Relaxed structures: Ba4Cu2Au

The Au and Cu atoms of Ba4Cu2Au were arranged in different patterns on the sites that they share. All patterns used one cell of 14 atoms with 6 of these sites, and the atoms and the lattice relaxed.

Ba4Cu2Au (P-1), C2/m order, relaxed in r2SCAN:
{"group": "P-1", "cell": {"a": 4.978, "b": 8.079, "c": 8.215, "alpha": 61.73, "beta": 89.97, "gamma": 72.07}, "sites": [["Au", "1a", 0, 0, 0], ["Ba", "2i", 0.1526, 0.6957, 0.7886], ["Ba", "2i", 0.397, 0.2059, 0.6881], ["Cu", "2i", 0.1977, 0.6045, 0.2091]]}

Ba4Cu2Au (P-1), C2/m order, relaxed in PBEsol:
{"group": "P-1", "cell": {"a": 4.889, "b": 7.891, "c": 8.015, "alpha": 118.22, "beta": 90.0, "gamma": 108.01}, "sites": [["Au", "1a", 0, 0, 0], ["Ba", "2i", 0.1513, 0.3018, 0.7876], ["Ba", "2i", 0.3966, 0.7928, 0.6874], ["Cu", "2i", 0.2014, 0.4033, 0.2142]]}

Ba4Cu2Au (P1), Cm order, relaxed in r2SCAN:
14
Lattice="-3.7731 2.4875 -6.6763 -7.8544 -2.4901 0.6099 -4.0781 4.9724 7.2843" pbc="T T T"
Ba -8.165 2.484 -3.006
Ba -3.481 2.488 -3.034
Cu -2.225 0 -1.099
Cu -10.078 2.485 -0.49
Ba -5.842 -0.002 -0.325
Ba -5.84 4.973 -0.326
Cu -7.894 2.485 0.578
Ba -9.908 -0.003 1.525
Ba -9.906 4.972 1.524
Au -5.523 2.485 1.731
Au -13.376 4.97 2.34
Ba -12.245 2.482 4.279
Ba -7.561 2.486 4.252
Cu -4.119 4.972 7.253

Ba4Cu2Au (P1), Cm order, relaxed in PBEsol:
14
Lattice="-3.6757 2.4444 -6.5174 -7.6583 -2.4465 0.5992 -3.981 4.8904 7.1172" pbc="T T T"
Ba -3.413 2.446 -2.973
Ba -7.939 2.442 -2.908
Cu -2.234 0.001 -1.087
Cu -9.892 2.445 -0.487
Ba -5.679 -0.002 -0.313
Ba -5.678 4.889 -0.313
Cu -7.7 2.444 0.562
Ba -9.653 -0.001 1.49
Ba -9.653 4.89 1.491
Au -5.345 2.443 1.708
Au -13.003 4.887 2.307
Ba -7.395 2.446 4.144
Ba -11.921 2.442 4.209
Cu -4.023 4.89 7.08

Ba4Cu2Au (P-1), P-1 order, relaxed in PBEsol:
{"group": "P-1", "cell": {"a": 7.869, "b": 8.064, "c": 9.512, "alpha": 107.34, "beta": 105.37, "gamma": 106.7}, "sites": [["Au", "2i", 0.1974, 0.7906, 0.0063], ["Ba", "2i", 0.159, 0.4653, 0.6809], ["Ba", "2i", 0.2502, 0.0445, 0.3573], ["Ba", "2i", 0.2578, 0.4573, 0.1464], ["Ba", "2i", 0.333, 0.0264, 0.8126], ["Cu", "1a", 0, 0, 0], ["Cu", "1h", 0.5, 0.5, 0.5], ["Cu", "2i", 0.3121, 0.6938, 0.4967]]}

Ba4Cu2Au (P1), P1 order, relaxed in PBEsol:
14
Lattice="-3.7699 2.4356 -6.4911 -7.7614 -2.4441 0.5413 -3.9835 4.8714 7.0311" pbc="T T T"
Ba -3.449 2.499 -3.061
Ba -8.001 2.504 -2.941
Cu -2.448 -0.008 -1.131
Cu -9.968 2.436 -0.556
Ba -5.781 -0.006 -0.331
Ba -5.719 4.872 -0.283
Au -0.074 0.006 -0.046
Cu -7.76 2.426 0.534
Ba -9.832 0.006 1.363
Ba -9.731 4.849 1.421
Cu -5.556 2.424 1.627
Au -12.949 4.874 2.253
Ba -7.498 2.37 4.039
Ba -12.08 2.356 4.14
